Relaxed structures: AuCu4Sn

In AuCu4Sn, every Au atom was replaced by Co, Ni, Pd or In. Each began in the structure of AuCu4Sn, and the atoms and the lattice relaxed within its symmetry.

AuCu4Sn (F-43m), relaxed in PBEsol (our DFT code):
{"group": "F-43m", "cell": {"a": 6.938}, "sites": [["Au", "4a", 0, 0, 0], ["Cu", "16e", 0.1252, 0.1252, 0.6252], ["Sn", "4c", 0.25, 0.25, 0.25]]}

AuCu4Sn (F-43m), relaxed in MS1 (VASP):
{"group": "F-43m", "cell": {"a": 6.918}, "sites": [["Au", "4a", 0, 0, 0], ["Cu", "16e", 0.1252, 0.1252, 0.6252], ["Sn", "4c", 0.25, 0.25, 0.25]]}

AuCu4Sn (F-43m), relaxed in HSEsol (our DFT code):
{"group": "F-43m", "cell": {"a": 6.942}, "sites": [["Au", "4a", 0, 0, 0], ["Cu", "16e", 0.1252, 0.1252, 0.6252], ["Sn", "4c", 0.25, 0.25, 0.25]]}

CoCu4Sn (F-43m), spin-polarized, not the ground state, relaxed in r2SCAN (our DFT code):
{"group": "F-43m", "cell": {"a": 6.846}, "sites": [["Co", "4a", 0, 0, 0], ["Cu", "16e", 0.1256, 0.1256, 0.6256], ["Sn", "4c", 0.25, 0.25, 0.25]]}

CoCu4Sn (F-43m), spin-polarized, not the ground state, relaxed in HSEsol (our DFT code):
{"group": "F-43m", "cell": {"a": 6.852}, "sites": [["Co", "4a", 0, 0, 0], ["Cu", "16e", 0.1255, 0.1255, 0.6255], ["Sn", "4c", 0.25, 0.25, 0.25]]}

CoCu4Sn (F-43m), spin-polarized, not the ground state, relaxed in HSE06 (our DFT code):
{"group": "F-43m", "cell": {"a": 6.948}, "sites": [["Co", "4a", 0, 0, 0], ["Cu", "16e", 0.1255, 0.1255, 0.6255], ["Sn", "4c", 0.25, 0.25, 0.25]]}

NiCu4Sn (F-43m), relaxed in r2SCAN (our DFT code):
{"group": "F-43m", "cell": {"a": 6.791}, "sites": [["Cu", "16e", 0.1256, 0.1256, 0.6256], ["Ni", "4a", 0, 0, 0], ["Sn", "4c", 0.25, 0.25, 0.25]]}

NiCu4Sn (F-43m), relaxed in MS1 (VASP):
{"group": "F-43m", "cell": {"a": 6.748}, "sites": [["Cu", "16e", 0.1256, 0.1256, 0.6256], ["Ni", "4a", 0, 0, 0], ["Sn", "4c", 0.25, 0.25, 0.25]]}

NiCu4Sn (F-43m), relaxed in HSEsol (our DFT code):
{"group": "F-43m", "cell": {"a": 6.764}, "sites": [["Cu", "16e", 0.1256, 0.1256, 0.6256], ["Ni", "4a", 0, 0, 0], ["Sn", "4c", 0.25, 0.25, 0.25]]}

NiCu4Sn (F-43m), relaxed in HSE06 (our DFT code):
{"group": "F-43m", "cell": {"a": 6.855}, "sites": [["Cu", "16e", 0.1256, 0.1256, 0.6256], ["Ni", "4a", 0, 0, 0], ["Sn", "4c", 0.25, 0.25, 0.25]]}

PdCu4Sn (F-43m), relaxed in PBEsol (our DFT code):
{"group": "F-43m", "cell": {"a": 6.859}, "sites": [["Cu", "16e", 0.1254, 0.1254, 0.6254], ["Pd", "4a", 0, 0, 0], ["Sn", "4c", 0.25, 0.25, 0.25]]}

PdCu4Sn (F-43m), relaxed in MS1 (VASP):
{"group": "F-43m", "cell": {"a": 6.843}, "sites": [["Cu", "16e", 0.1254, 0.1254, 0.6254], ["Pd", "4a", 0, 0, 0], ["Sn", "4c", 0.25, 0.25, 0.25]]}

PdCu4Sn (F-43m), relaxed in HSEsol (our DFT code):
{"group": "F-43m", "cell": {"a": 6.859}, "sites": [["Cu", "16e", 0.1254, 0.1254, 0.6254], ["Pd", "4a", 0, 0, 0], ["Sn", "4c", 0.25, 0.25, 0.25]]}

InCu4Sn (F-43m), relaxed in PBEsol (our DFT code):
{"group": "F-43m", "cell": {"a": 7.085}, "sites": [["Cu", "16e", 0.1252, 0.1252, 0.6252], ["In", "4a", 0, 0, 0], ["Sn", "4c", 0.25, 0.25, 0.25]]}

InCu4Sn (F-43m), relaxed in MS1 (VASP):
{"group": "F-43m", "cell": {"a": 7.074}, "sites": [["Cu", "16e", 0.1252, 0.1252, 0.6252], ["In", "4a", 0, 0, 0], ["Sn", "4c", 0.25, 0.25, 0.25]]}

InCu4Sn (F-43m), relaxed in HSEsol (our DFT code):
{"group": "F-43m", "cell": {"a": 7.081}, "sites": [["Cu", "16e", 0.1251, 0.1251, 0.6251], ["In", "4a", 0, 0, 0], ["Sn", "4c", 0.25, 0.25, 0.25]]}

NiCu4Sn (F-43m), held on the lattice of AuCu4Sn, relaxed in PBEsol (our DFT code):
{"group": "F-43m", "cell": {"a": 6.938}, "sites": [["Cu", "16e", 0.1257, 0.1257, 0.6257], ["Ni", "4a", 0, 0, 0], ["Sn", "4c", 0.25, 0.25, 0.25]]}

NiCu4Sn (F-43m), held on the lattice of AuCu4Sn, relaxed in r2SCAN (our DFT code):
{"group": "F-43m", "cell": {"a": 6.972}, "sites": [["Cu", "16e", 0.1257, 0.1257, 0.6257], ["Ni", "4a", 0, 0, 0], ["Sn", "4c", 0.25, 0.25, 0.25]]}

NiCu4Sn (F-43m), held on the lattice of AuCu4Sn, relaxed in MS1 (VASP):
{"group": "F-43m", "cell": {"a": 6.918}, "sites": [["Cu", "16e", 0.1257, 0.1257, 0.6257], ["Ni", "4a", 0, 0, 0], ["Sn", "4c", 0.25, 0.25, 0.25]]}

NiCu4Sn (F-43m), held on the lattice of AuCu4Sn, relaxed in HSEsol (our DFT code):
{"group": "F-43m", "cell": {"a": 6.942}, "sites": [["Cu", "16e", 0.1256, 0.1256, 0.6256], ["Ni", "4a", 0, 0, 0], ["Sn", "4c", 0.25, 0.25, 0.25]]}

NiCu4Sn (F-43m), held on the lattice of AuCu4Sn, relaxed in HSE06 (our DFT code):
{"group": "F-43m", "cell": {"a": 7.036}, "sites": [["Cu", "16e", 0.1257, 0.1257, 0.6257], ["Ni", "4a", 0, 0, 0], ["Sn", "4c", 0.25, 0.25, 0.25]]}
